Crystal record: Ga2AlBAs4 (R3m)

This crystal was derived from Ga2AlBN4 (R3m; itself made from BN by substitution) by replacing N by As.

VASP relaxed the cell in PBEsol, with PBE PAW potentials (B, Al, Ga_d, As), a 520 eV cutoff, Gaussian smearing of 0.1 eV. A copy was also relaxed with the machine-learned potential PET-OMat-S.

Computing times, on virtual CPUs of a shared server
Method | k-points | One run
PBEsol (VASP) | 8×8×8 | 4.5 min on 1 CPU
PET-OMat-S | n/a | under 1 s on 1 CPU
One run is the wall time to compute the 8-atom cell from scratch, at fixed geometry with those k-points, plus any analysis of its bands, orbitals and charges, which differs between methods.

The crystal is trigonal (R3m). Its primitive cell in JSON:
{"lattice_angstrom": [[1.9282, 3.3398, 0.0], [-1.9282, 3.3398, 0.0], [0.0, -2.2265, 12.7107]], "species": ["B", "As", "As", "As", "As", "Al", "Ga", "Ga"], "fractional": [[0.7516, 0.7516, 0.2549], [0.3142, 0.3142, 0.9425], [0.5596, 0.5596, 0.6788], [0.8058, 0.8058, 0.4175], [0.0686, 0.0686, 0.2057], [0.2499, 0.2499, 0.7498], [0.0044, 0.0044, 0.0133], [0.4959, 0.4959, 0.4876]]}

Al has 4 As at 2.40 to 2.45 Å; Ga has 4 As at 2.40 to 2.45 Å; B has 4 As at 2.07 to 2.31 Å.

At 0 K, PET-OMat-S finds no imaginary vibration in a supercell of 32 atoms.

Property | Method and value
Band gap (eV) | PBEsol gives 0.12
Formation energy (eV/atom) | PBEsol gives −0.121, PET-OMat-S gives −0.140
Volume per atom (Å³) | PBEsol gives 20.46, PET-OMat-S gives 21.22
Bulk modulus (GPa) | PET-OMat-S gives 69

The PBEsol gap is so narrow that the bands may be crossed or inverted.